Computed properties of HfFeGa2 (Cmcm)

HfFeGa2 was derived from ZrCoGa2 (Cmcm) by replacing Zr by Hf, then replacing Co by Fe.

Our DFT code relaxed the cell in r2SCAN, with our DFT code's soft PAW datasets, plane waves to 500 eV, Gaussian smearing of 0.1 eV. A copy was also relaxed with the hybrid HSE06 (our DFT code) and PBEsol (our DFT code).

Computing times, on virtual CPUs of a shared AMD EPYC server
Method | k-points | One run
r2SCAN (our DFT code) | 10×10×6 | 2.1 min on 2 CPUs
r2SCAN (GPAW) | 10×10×6 | not given
PBEsol (our DFT code) | 10×10×6 | 2 min on 1 CPU
r2SCAN+rVV10 (our DFT code) | 10×10×6 | 83 s on 2 CPUs
HSE06 (our DFT code) | 8×8×5 | 57 s on 16 CPUs
One run is the wall time to compute the 8-atom cell from scratch, at fixed geometry with those k-points, plus any analysis of its bands, orbitals and charges, which differs between methods.

A machine-learned potential finds that this structure, once disturbed, distorts and gains at least 34 meV per atom. r2SCAN tends to overstate a metal's moments. HSE06 tends to make a metal's bands too wide and its moments too large, so a GGA is often nearer to measurement. The density of states is a broadened average over interpolated bands, and can be 20% or more from the value at the Fermi level itself. Bulk HfFeGa2 was computed with parallel spins. At its relaxed geometry under PBEsol, the lower of two antiparallel starts ends within 15 meV per magnetic atom, so the true order is left open. That test may not hold for r2SCAN, which finds much larger moments.

The crystal is orthorhombic (Cmcm). Its primitive cell in extended XYZ format, in Å:
8
Lattice="-4.8274 0 2.1072 4.8274 0 2.1072 0 6.0889 0" pbc="T T T"
Fe 2.92 1.522 2.107
Fe -2.92 4.567 2.107
Ga -1.267 0.291 2.107
Ga 1.267 5.798 2.107
Ga 1.267 3.335 2.107
Ga -1.267 2.754 2.107
Hf -4.106 1.522 2.107
Hf 4.106 4.567 2.107

At 0 K, PBEsol finds it unstable, with imaginary vibration at the zone centre (down to 83i cm⁻¹).

Formation energy (eV/atom): r2SCAN gives −0.309, PBEsol gives −0.386
Spin moment per atom (μB): r2SCAN gives 0.44, HSE06 gives 0.56, PBEsol gives 0.27
Volume per atom (Å³): r2SCAN gives 15.48, PBEsol gives 14.93
Density of states at E_F (states/eV per atom): r2SCAN gives 0.41, HSE06 gives 0.28, PBEsol gives 0.95
Highest phonon at Γ (cm⁻¹): PBEsol gives 265

It has no band gap in r2SCAN. It has none in HSE06 either.